Relaxed structures: Cs2CuInI6

Hydrostatic pressure was applied to Cs2CuInI6. The atoms and the lattice relaxed at each pressure.

Cs2CuInI6 (Fm-3m), at 1 GPa, relaxed in PBE:
{"group": "Fm-3m", "cell": {"a": 11.609}, "sites": [["Cs", "8c", 0.25, 0.25, 0.25], ["Cu", "4b", 0, 0, 0.5], ["I", "24e", 0, 0, 0.2577], ["In", "4a", 0, 0, 0]]}

Cs2CuInI6 (Fm-3m), at 2 GPa, relaxed in PBE:
{"group": "Fm-3m", "cell": {"a": 11.467}, "sites": [["Cs", "8c", 0.25, 0.25, 0.25], ["Cu", "4b", 0, 0, 0.5], ["I", "24e", 0, 0, 0.2579], ["In", "4a", 0, 0, 0]]}

Cs2CuInI6 (Fm-3m), at 4 GPa, relaxed in PBE:
{"group": "Fm-3m", "cell": {"a": 11.244}, "sites": [["Cs", "8c", 0.25, 0.25, 0.25], ["Cu", "4b", 0, 0, 0.5], ["I", "24e", 0, 0, 0.258], ["In", "4a", 0, 0, 0]]}
